Relaxed structures: Mg6O4SeS

In Mg6O4SeS, one S atom in 4 was replaced by P, Br or Bi. All runs used one cell of 48 atoms, in which the atoms and the lattice relaxed.

Mg6O4SeS (P-3m1), relaxed in PBEsol (VASP):
{"group": "P-3m1", "cell": {"a": 3.24, "c": 16.185}, "sites": [["Mg", "2c", 0, 0, 0.2556], ["Mg", "2d", "1/3", "2/3", 0.1098], ["Mg", "2d", "1/3", "2/3", 0.5985], ["O", "2d", "1/3", "2/3", 0.3274], ["O", "2d", "1/3", "2/3", 0.8188], ["S", "1b", 0, 0, 0.5], ["Se", "1a", 0, 0, 0]]}

P substituting for S in Mg6O4SeS (P-3m1), 1 in 4, relaxed in PBEsol (VASP):
{"group": "P-3m1", "cell": {"a": 6.463, "c": 16.281}, "sites": [["Mg", "2c", 0, 0, 0.2557], ["Mg", "2d", "1/3", "2/3", 0.4009], ["Mg", "2d", "1/3", "2/3", 0.8898], ["Mg", "6i", 0.0014, 0.5007, 0.2553], ["Mg", "6i", 0.1659, 0.3318, 0.5994], ["Mg", "6i", 0.1668, 0.3336, 0.1101], ["O", "2d", "1/3", "2/3", 0.1788], ["O", "2d", "1/3", "2/3", 0.6736], ["O", "6i", 0.1668, 0.3336, 0.8199], ["O", "6i", 0.1689, 0.3378, 0.3242], ["P", "1b", 0, 0, 0.5], ["S", "3f", 0, 0.5, 0.5], ["Se", "1a", 0, 0, 0], ["Se", "3e", 0, 0.5, 0]]}

Br substituting for S in Mg6O4SeS (P-3m1), 1 in 4, relaxed in PBEsol (VASP):
{"group": "P-3m1", "cell": {"a": 6.524, "c": 16.269}, "sites": [["Br", "1b", 0, 0, 0.5], ["Mg", "2c", 0, 0, 0.2527], ["Mg", "2d", "1/3", "2/3", 0.3999], ["Mg", "2d", "1/3", "2/3", 0.8932], ["Mg", "6i", 0.0034, 0.5017, 0.2504], ["Mg", "6i", 0.166, 0.3319, 0.1065], ["Mg", "6i", 0.1738, 0.3477, 0.6062], ["O", "2d", "1/3", "2/3", 0.1812], ["O", "2d", "1/3", "2/3", 0.6741], ["O", "6i", 0.1653, 0.3306, 0.3282], ["O", "6i", 0.1666, 0.3332, 0.8192], ["S", "3f", 0, 0.5, 0.5], ["Se", "1a", 0, 0, 0], ["Se", "3e", 0, 0.5, 0]]}

Bi substituting for S in Mg6O4SeS (P-3m1), 1 in 4, relaxed in PBEsol (VASP):
{"group": "P-3m1", "cell": {"a": 6.503, "c": 16.566}, "sites": [["Bi", "1b", 0, 0, 0.5], ["Mg", "2c", 0, 0, 0.2494], ["Mg", "2d", "1/3", "2/3", 0.3985], ["Mg", "2d", "1/3", "2/3", 0.8931], ["Mg", "6i", 0.0092, 0.5046, 0.2476], ["Mg", "6i", 0.1662, 0.3324, 0.1056], ["Mg", "6i", 0.1741, 0.3482, 0.6122], ["O", "2d", "1/3", "2/3", 0.1756], ["O", "2d", "1/3", "2/3", 0.6773], ["O", "6i", 0.1667, 0.3333, 0.8221], ["O", "6i", 0.1704, 0.3408, 0.3202], ["S", "3f", 0, 0.5, 0.5], ["Se", "1a", 0, 0, 0], ["Se", "3e", 0, 0.5, 0]]}
